Relaxed structures: VPSe

Biaxial strain was applied to VPSe in the (001) plane. Positive strain is tensile. Indices refer to the conventional cell of the ordered crystal (Immm). The atoms and the rest of the lattice relaxed, so that the only stress is the imposed one.

VPSe (Immm), spin-polarized, relaxed in r2SCAN (VASP):
{"group": "Immm", "cell": {"a": 3.372, "b": 4.721, "c": 11.687}, "sites": [["P", "4g", 0, 0.2443, 0], ["Se", "4j", 0, 0.5, 0.2872], ["V", "4i", 0, 0, 0.38]]}

VPSe (Immm), +0.75% biaxial strain in the (001) plane, spin-polarized, relaxed in r2SCAN (VASP):
{"group": "Immm", "cell": {"a": 3.398, "b": 4.756, "c": 11.636}, "sites": [["P", "4g", 0, 0.2454, 0], ["Se", "4j", 0, 0.5, 0.2872], ["V", "4i", 0, 0, 0.3797]]}

VPSe (Immm), +0.75% biaxial strain in the (001) plane, spin-polarized, relaxed in PBEsol (Quantum ESPRESSO):
{"group": "Immm", "cell": {"a": 3.283, "b": 4.696, "c": 11.646}, "sites": [["P", "4g", 0, 0.2422, 0], ["Se", "4j", 0, 0.5, 0.2882], ["V", "4i", 0, 0, 0.3827]]}

VPSe (Immm), +1.5% biaxial strain in the (001) plane, spin-polarized, relaxed in r2SCAN (VASP):
{"group": "Immm", "cell": {"a": 3.423, "b": 4.792, "c": 11.586}, "sites": [["P", "4g", 0, 0.247, 0], ["Se", "4j", 0, 0.5, 0.2872], ["V", "4i", 0, 0, 0.3793]]}

VPSe (Immm), +1.5% biaxial strain in the (001) plane, spin-polarized, relaxed in PBEsol (Quantum ESPRESSO):
{"group": "Immm", "cell": {"a": 3.308, "b": 4.731, "c": 11.595}, "sites": [["P", "4g", 0, 0.243, 0], ["Se", "4j", 0, 0.5, 0.288], ["V", "4i", 0, 0, 0.3826]]}

VPSe (Immm), +2.25% biaxial strain in the (001) plane, spin-polarized, relaxed in r2SCAN (VASP):
{"group": "Immm", "cell": {"a": 3.448, "b": 4.827, "c": 11.534}, "sites": [["P", "4g", 0, 0.249, 0], ["Se", "4j", 0, 0.5, 0.2873], ["V", "4i", 0, 0, 0.3789]]}

VPSe (Immm), +2.25% biaxial strain in the (001) plane, spin-polarized, relaxed in PBEsol (Quantum ESPRESSO):
{"group": "Immm", "cell": {"a": 3.332, "b": 4.766, "c": 11.542}, "sites": [["P", "4g", 0, 0.2439, 0], ["Se", "4j", 0, 0.5, 0.2878], ["V", "4i", 0, 0, 0.3824]]}

VPSe (Immm), +2.25% biaxial strain in the (001) plane, other dimensions held, spin-polarized, relaxed in r2SCAN (VASP):
{"group": "Immm", "cell": {"a": 3.448, "b": 4.827, "c": 11.686}, "sites": [["P", "4g", 0, 0.249, 0], ["Se", "4j", 0, 0.5, 0.2866], ["V", "4i", 0, 0, 0.3792]]}

VPSe (Immm), +2.25% biaxial strain in the (001) plane, other dimensions held, spin-polarized, relaxed in PBEsol (Quantum ESPRESSO):
{"group": "Immm", "cell": {"a": 3.332, "b": 4.766, "c": 11.701}, "sites": [["P", "4g", 0, 0.244, 0], ["Se", "4j", 0, 0.5, 0.2871], ["V", "4i", 0, 0, 0.3829]]}
